Relaxed structures: In3GaP2As2

One point defect at a time was put into In3GaP2As2: P vacancy (next to 2 Ga and 2 In); As vacancy (site 3 of 3); Ga-on-As antisite (site 3 of 3). The perfect cell has 32 atoms. Its lattice was held, and the atoms relaxed.

In3GaP2As2 (P-4m2), relaxed in r2SCAN+D3(BJ)-ATM:
{"group": "P-4m2", "cell": {"a": 4.147, "c": 23.561}, "sites": [["As", "1b", 0.5, 0.5, 0], ["As", "1c", 0.5, 0.5, 0.5], ["As", "2f", 0.5, 0.5, 0.2407], ["Ga", "2g", 0, 0.5, 0.9425], ["In", "2g", 0, 0.5, 0.174], ["In", "2g", 0, 0.5, 0.4332], ["In", "2g", 0, 0.5, 0.6924], ["P", "2e", 0, 0, 0.1108], ["P", "2e", 0, 0, 0.3704]]}

A neutral P vacancy (next to 2 Ga and 2 In) in In3GaP2As2 (P-4m2), 32-atom cell, relaxed in r2SCAN:
31
Lattice="4.1612 -4.1612 0 -4.1612 -4.1612 0 0 4.1612 -23.6744" pbc="T T T"
Ga -0.138 -2.076 -22.42
Ga -0.138 2.071 -22.42
P -0.106 -4.164 -21.152
P -0.13 -0.003 -21.141
In -2.191 -0.002 -19.609
In 1.976 -0.002 -19.631
As -2.118 -2.089 -18.024
As 2.044 -2.076 -18.024
In -0.024 -2.084 -16.416
In -0.024 2.08 -16.414
P 0.023 -4.163 -14.909
P 0.018 -0.002 -14.916
In -2.045 -0.001 -13.394
In 2.107 -0.001 -13.402
As -1.984 -2.086 -11.8
As 2.178 -2.078 -11.8
In 0.11 -6.218 -10.191
In 0.11 -2.106 -10.192
P 0.169 -4.162 -8.655
P 0.132 -0.001 -8.721
In -1.968 -4.162 -7.212
In 2.29 -4.162 -7.13
As -1.815 -2.129 -5.558
As 2.349 -2.034 -5.558
In 0.292 -6.035 -3.927
In 0.291 -2.286 -3.931
P -0.125 -0.001 -2.739
Ga 1.733 -4.164 -1.925
Ga -2.714 -4.163 -1.08
As 1.936 -6.139 -0.172
As 1.935 -2.188 -0.172

A neutral P vacancy (next to 2 Ga and 2 In) in In3GaP2As2 (P-4m2), 32-atom cell, relaxed in PBEsol:
31
Lattice="4.1484 -4.1484 0 -4.1484 -4.1484 0 0 4.1484 -23.5475" pbc="T T T"
Ga -0.129 -2.071 -22.311
Ga -0.129 2.069 -22.311
P -0.097 -4.149 -21.049
P -0.127 -0.001 -21.041
In -2.178 -0.001 -19.512
In 1.973 -0.001 -19.541
As -2.105 -2.084 -17.933
As 2.043 -2.067 -17.933
In -0.019 -2.078 -16.328
In -0.019 2.076 -16.328
P 0.026 -4.15 -14.827
P 0.02 -0.001 -14.837
In -2.035 -0.001 -13.321
In 2.1 -0.001 -13.332
As -1.976 -2.081 -11.73
As 2.172 -2.071 -11.73
In 0.11 -6.195 -10.127
In 0.11 -2.106 -10.126
P 0.124 -0.002 -8.671
P 0.168 -4.151 -8.588
In -1.974 -4.151 -7.169
In 2.285 -4.151 -7.076
As -1.807 -2.128 -5.512
As 2.341 -2.025 -5.512
In 0.289 -6 -3.891
In 0.289 -2.301 -3.891
P -0.15 -0.002 -2.743
Ga 1.706 -4.15 -1.923
Ga -2.732 -4.15 -1.071
As 1.938 -6.108 -0.191
As 1.938 -2.191 -0.191

A neutral P vacancy (next to 2 Ga and 2 In) in In3GaP2As2 (P-4m2), 32-atom cell, relaxed in r2SCAN+D3(BJ)-ATM:
31
Lattice="4.1475 -4.1475 0 -4.1475 -4.1475 0 0 4.1475 -23.5611" pbc="T T T"
Ga -0.128 -2.071 -22.323
Ga -0.128 2.067 -22.322
P -0.098 -4.149 -21.059
P -0.123 -0.002 -21.052
In -2.177 -0.002 -19.522
In 1.974 -0.002 -19.547
As -2.107 -2.083 -17.944
As 2.04 -2.069 -17.944
In -0.021 -2.078 -16.339
In -0.021 2.074 -16.339
P 0.024 -4.149 -14.837
P 0.018 -0.002 -14.846
In -2.038 -0.001 -13.328
In 2.098 -0.001 -13.338
As -1.98 -2.08 -11.74
As 2.167 -2.071 -11.74
In 0.106 -6.195 -10.136
In 0.106 -2.102 -10.136
P 0.124 -0.001 -8.676
P 0.164 -4.149 -8.6
In -1.973 -4.149 -7.17
In 2.281 -4.148 -7.083
As -1.818 -2.124 -5.519
As 2.331 -2.026 -5.519
In 0.279 -5.999 -3.894
In 0.279 -2.298 -3.896
P -0.129 -0.001 -2.732
Ga 1.726 -4.15 -1.915
Ga -2.694 -4.149 -1.091
As 1.939 -6.118 -0.182
As 1.939 -2.181 -0.182

A neutral As vacancy (site 3 of 3) in In3GaP2As2 (P-4m2), 32-atom cell, relaxed in r2SCAN:
31
Lattice="4.1612 -4.1612 0 -4.1612 -4.1612 0 0 4.1612 -23.6744" pbc="T T T"
As -2.094 2.054 -23.663
As 2.068 2.059 -23.657
Ga -0.011 -2.07 -22.272
Ga -0.015 2.091 -22.272
P -0.022 -4.134 -20.977
P -0.004 0.028 -20.977
In -2.094 0.08 -19.48
In 2.068 0.078 -19.439
As -2.094 -1.962 -17.841
As 2.068 -2.008 -17.847
In -0.01 -1.912 -16.238
In -0.016 2.25 -16.238
P -0.207 -3.982 -14.692
P 0.181 0.179 -14.692
In 2.068 -3.628 -13.737
In -2.094 -3.554 -12.717
As 2.068 -1.945 -11.807
In -4.014 -2.367 -10.475
In -0.174 -2.367 -10.475
P 0.027 -4.425 -8.935
P -0.053 -0.264 -8.935
In -2.094 -4.385 -7.451
In 2.068 -4.296 -7.379
As -2.094 -2.261 -5.831
As 2.068 -2.226 -5.767
In 0.011 -6.327 -4.195
In -0.037 -2.166 -4.195
P -0.01 -4.234 -2.667
P -0.016 -0.073 -2.667
Ga -2.094 -4.206 -1.384
Ga 2.068 -4.197 -1.379

A neutral As vacancy (site 3 of 3) in In3GaP2As2 (P-4m2), 32-atom cell, relaxed in PBEsol:
31
Lattice="4.1484 -4.1484 0 -4.1484 -4.1484 0 0 4.1484 -23.5475" pbc="T T T"
As -2.087 2.051 -23.543
As 2.061 2.055 -23.53
Ga -0.009 -2.068 -22.152
Ga -0.017 2.08 -22.152
P -0.021 -4.132 -20.867
P -0.004 0.017 -20.867
In -2.087 0.046 -19.379
In 2.061 0.066 -19.341
As 2.061 -2.027 -17.763
As -2.087 -1.986 -17.737
In 0.003 -1.955 -16.149
In -0.029 2.193 -16.149
P -0.188 -4.021 -14.616
P 0.162 0.127 -14.616
In 2.061 -3.722 -13.587
In -2.087 -3.614 -12.748
As 2.061 -1.971 -11.712
In -3.946 -2.291 -10.401
In -0.229 -2.291 -10.401
P 0.015 -4.35 -8.886
P -0.04 -0.201 -8.886
In -2.087 -4.338 -7.401
In 2.061 -4.219 -7.353
As -2.087 -2.206 -5.817
As 2.061 -2.181 -5.723
In 0.021 -6.287 -4.17
In -0.047 -2.139 -4.17
P -0.011 -4.205 -2.657
P -0.015 -0.057 -2.657
Ga -2.087 -4.187 -1.38
Ga 2.061 -4.172 -1.376

A neutral As vacancy (site 3 of 3) in In3GaP2As2 (P-4m2), 32-atom cell, relaxed in r2SCAN+D3(BJ)-ATM:
31
Lattice="4.1475 -4.1475 0 -4.1475 -4.1475 0 0 4.1475 -23.5611" pbc="T T T"
As -2.087 2.047 -23.55
As 2.061 2.052 -23.543
Ga -0.011 -2.065 -22.165
Ga -0.015 2.083 -22.165
P -0.023 -4.123 -20.877
P -0.003 0.024 -20.877
In -2.087 0.073 -19.386
In 2.061 0.076 -19.342
As 2.061 -2.008 -17.761
As -2.087 -1.96 -17.748
In -0.006 -1.914 -16.152
In -0.02 2.233 -16.152
P -0.21 -3.979 -14.612
P 0.184 0.169 -14.612
In 2.061 -3.634 -13.659
In -2.087 -3.531 -12.651
As 2.061 -1.931 -11.753
In -3.991 -2.349 -10.435
In -0.183 -2.349 -10.435
P 0.029 -4.403 -8.9
P -0.055 -0.255 -8.9
In -2.087 -4.369 -7.425
In 2.061 -4.273 -7.348
As -2.087 -2.251 -5.811
As 2.061 -2.212 -5.74
In 0.013 -6.303 -4.176
In -0.039 -2.156 -4.176
P -0.009 -4.218 -2.654
P -0.017 -0.071 -2.654
Ga -2.087 -4.192 -1.378
Ga 2.061 -4.182 -1.372

A neutral Ga-on-As antisite (site 3 of 3) in In3GaP2As2 (P-4m2), 32-atom cell, spin-polarized, relaxed in r2SCAN:
{"group": "I-42m", "cell": {"a": 5.885, "c": 47.349}, "sites": [["As", "2b", 0, 0, 0.5], ["As", "4e", 0, 0, 0.1312], ["As", "4e", 0, 0, 0.25], ["As", "4e", 0, 0, 0.3692], ["Ga", "2a", 0, 0, 0], ["Ga", "8i", 0.2498, 0.2498, 0.2216], ["In", "8i", 0.2455, 0.2455, 0.9646], ["In", "8i", 0.249, 0.249, 0.0979], ["In", "8i", 0.2495, 0.2495, 0.336], ["P", "8h", 0, 0.5, 0.0667], ["P", "8h", 0, 0.5, 0.1952]]}

A neutral Ga-on-As antisite (site 3 of 3) in In3GaP2As2 (P-4m2), 32-atom cell, spin-polarized, relaxed in PBEsol:
{"group": "I-42m", "cell": {"a": 5.867, "c": 47.095}, "sites": [["As", "2b", 0, 0, 0.5], ["As", "4e", 0, 0, 0.131], ["As", "4e", 0, 0, 0.2501], ["As", "4e", 0, 0, 0.3694], ["Ga", "2a", 0, 0, 0], ["Ga", "8i", 0.2497, 0.2497, 0.2215], ["In", "8i", 0.2458, 0.2458, 0.9649], ["In", "8i", 0.2492, 0.2492, 0.0976], ["In", "8i", 0.2496, 0.2496, 0.3361], ["P", "8h", 0, 0.5, 0.0664], ["P", "8h", 0, 0.5, 0.1951]]}

A neutral Ga-on-As antisite (site 3 of 3) in In3GaP2As2 (P-4m2), 32-atom cell, spin-polarized, relaxed in r2SCAN+D3(BJ)-ATM:
{"group": "I-42m", "cell": {"a": 5.865, "c": 47.122}, "sites": [["As", "2b", 0, 0, 0.5], ["As", "4e", 0, 0, 0.1312], ["As", "4e", 0, 0, 0.2501], ["As", "4e", 0, 0, 0.3692], ["Ga", "2a", 0, 0, 0], ["Ga", "8i", 0.2497, 0.2497, 0.2216], ["In", "8i", 0.2455, 0.2455, 0.9646], ["In", "8i", 0.2489, 0.2489, 0.0979], ["In", "8i", 0.2494, 0.2494, 0.3359], ["P", "8h", 0, 0.5, 0.0667], ["P", "8h", 0, 0.5, 0.1953]]}
